Relaxed structures: CaPdGa

In CaPdGa, every Ca atom was replaced by Mg or Ba. Each began in the structure of CaPdGa, and the atoms and the lattice relaxed within its symmetry.

CaPdGa (P21/c), relaxed in HISS:
{"group": "P2_1/c", "cell": {"a": 5.893, "b": 5.862, "c": 7.997, "beta": 113.78}, "sites": [["Ca", "4e", 0.2125, 0.6374, 0.8813], ["Ga", "4e", 0.2156, 0.1311, 0.0411], ["Pd", "4e", 0.3918, 0.1072, 0.8061]]}

MgPdGa (P21/c), relaxed in PBEsol:
{"group": "P2_1/c", "cell": {"a": 5.542, "b": 5.425, "c": 7.385, "beta": 113.28}, "sites": [["Ga", "4e", 0.1834, 0.1407, 0.0143], ["Mg", "4e", 0.2262, 0.6316, 0.8901], ["Pd", "4e", 0.3957, 0.072, 0.782]]}

MgPdGa (P21/c), relaxed in HSE06:
{"group": "P2_1/c", "cell": {"a": 5.514, "b": 5.538, "c": 7.442, "beta": 113.5}, "sites": [["Ga", "4e", 0.1852, 0.1424, 0.0155], ["Mg", "4e", 0.2274, 0.6345, 0.891], ["Pd", "4e", 0.3905, 0.0667, 0.7787]]}

MgPdGa (P21/c), relaxed in HISS:
{"group": "P2_1/c", "cell": {"a": 5.515, "b": 5.504, "c": 7.445, "beta": 113.37}, "sites": [["Ga", "4e", 0.1852, 0.141, 0.0179], ["Mg", "4e", 0.2266, 0.6331, 0.8898], ["Pd", "4e", 0.3912, 0.0705, 0.7819]]}

BaPdGa (P21/c), relaxed in PBEsol:
{"group": "P2_1/c", "cell": {"a": 6.564, "b": 6.845, "c": 8.116, "beta": 121.22}, "sites": [["Ba", "4e", 0.2021, 0.6404, 0.9043], ["Ga", "4e", 0.29, 0.1379, 0.0854], ["Pd", "4e", 0.375, 0.1011, 0.8193]]}

BaPdGa (P21/c), relaxed in HSE06:
{"group": "P2_1/c", "cell": {"a": 6.758, "b": 6.985, "c": 8.285, "beta": 121.6}, "sites": [["Ba", "4e", 0.2, 0.6413, 0.9027], ["Ga", "4e", 0.3094, 0.1422, 0.0916], ["Pd", "4e", 0.3768, 0.1041, 0.8209]]}

BaPdGa (P21/c), relaxed in HISS:
{"group": "P2_1/c", "cell": {"a": 6.748, "b": 6.98, "c": 8.292, "beta": 121.53}, "sites": [["Ba", "4e", 0.1996, 0.6407, 0.9019], ["Ga", "4e", 0.3121, 0.1429, 0.0924], ["Pd", "4e", 0.3777, 0.1052, 0.8217]]}

BaPdGa (P21/c), held on the lattice of CaPdGa, relaxed in r2SCAN:
{"group": "P2_1/c", "cell": {"a": 5.908, "b": 5.797, "c": 7.931, "beta": 113.81}, "sites": [["Ba", "4e", 0.2144, 0.6268, 0.8909], ["Ga", "4e", 0.2174, 0.1252, 0.0419], ["Pd", "4e", 0.3892, 0.1021, 0.8049]]}

BaPdGa (P21/c), held on the lattice of CaPdGa, relaxed in PBEsol:
{"group": "P2_1/c", "cell": {"a": 5.887, "b": 5.718, "c": 7.827, "beta": 113.57}, "sites": [["Ba", "4e", 0.2148, 0.6262, 0.8899], ["Ga", "4e", 0.2135, 0.1262, 0.0392], ["Pd", "4e", 0.3917, 0.0983, 0.8029]]}

BaPdGa (P21/c), held on the lattice of CaPdGa, relaxed in HSE06:
{"group": "P2_1/c", "cell": {"a": 5.919, "b": 5.856, "c": 7.979, "beta": 113.72}, "sites": [["Ba", "4e", 0.2151, 0.6291, 0.8906], ["Ga", "4e", 0.2188, 0.1266, 0.0425], ["Pd", "4e", 0.3891, 0.1024, 0.8053]]}

BaPdGa (P21/c), held on the lattice of CaPdGa, relaxed in HISS:
{"group": "P2_1/c", "cell": {"a": 5.894, "b": 5.863, "c": 7.999, "beta": 113.79}, "sites": [["Ba", "4e", 0.2156, 0.6281, 0.8916], ["Ga", "4e", 0.2185, 0.1254, 0.0435], ["Pd", "4e", 0.3881, 0.1032, 0.8065]]}
